Computed properties of MgZnMo2P4 (P-3m1)

This crystal was built from MgZnMo2N4 (P-3m1) by replacing N by P.

How was it computed?
r2SCAN: meta-GGA DFT (VASP), gave the structure
PBEsol: plane-wave DFT (VASP), relaxed for itself
RPA@r2SCAN: random-phase approximation (VASP), at the r2SCAN geometry
MACE-MPA-0: machine-learned potential, relaxed for itself

Computing times, on virtual CPUs of a shared AMD EPYC server
Method | k-points | One run
r2SCAN (VASP) | 14×14×3 | not given
r2SCAN (GPAW) | 14×14×3 | 5.7 min on 8 CPUs
PBEsol (VASP) | 14×14×3 | not given
LAK (VASP) | 14×14×3 | not given
TASK (VASP) | 14×14×3 | not given
RPA@r2SCAN (VASP) | n/a | not given
MACE-MPA-0 | n/a | under 1 s on 1 CPU
PBEsol+DMFT (w2dynamics) | 14×14×4 | not given
One run is the wall time to compute the 8-atom cell from scratch, at fixed geometry with those k-points, plus any analysis of its bands, orbitals and charges, which differs between methods. The RPA's time for a cell covers about twenty starts of its program, on the primitive cell and several k-meshes, which count as one run. DMFT's k-points and times are for primitive cells, which can have fewer atoms, and one run covers its bands and all the iterations of its loop.

The formation energy's elemental references include orthorhombic P. The RPA's numerical error is about 5 meV per atom in a crystal with a clear gap and 15 in one without, or at times three times that, so it doesn't resolve smaller differences. The density of states is a broadened average over interpolated bands, and can be 20% or more from the value at the Fermi level itself.

What does the calculation predict?
Property | r2SCAN | PBEsol | RPA@r2SCAN | MACE-MPA-0
Formation energy (eV/atom) | −0.474 | −0.452 | −0.458 | −0.391
Volume per atom (Å³) | 15.91 | 15.57 | n/a | 15.66
Bulk modulus (GPa) | n/a | n/a | n/a | 90
Density of states at E_F (states/eV per atom) | 0.16 | 0.24 | n/a | n/a

It has no band gap in r2SCAN, and the states at the Fermi level are mainly Mo d. Dynamical mean-field theory (PBEsol+DMFT in w2dynamics; U = 3.7 eV and J = 0.53 eV on Mo d; a static U of 2 eV on P p) describes the paramagnet at 600 K. Such results depend on U and J, and some true Mott insulators stay metals. The paramagnet is a Fermi liquid. It has a mass enhancement of 1.1 and no large unscreened d moment.

What is known of its stability?
At 0 K, MACE-MPA-0 finds it unstable, with imaginary vibration in a supercell of 32 atoms (down to 64i cm⁻¹).

Where are the atoms?
Trigonal, P-3m1 (No. 164), with a = 3.435 Å, c = 12.455 Å
P 2d (1/3, 2/3, 0.1400), 2d (1/3, 2/3, 0.3761)
Mg 1a (0, 0, 0)
Zn 1b (0, 0, 1/2)
Mo 2c (0, 0, 0.2589)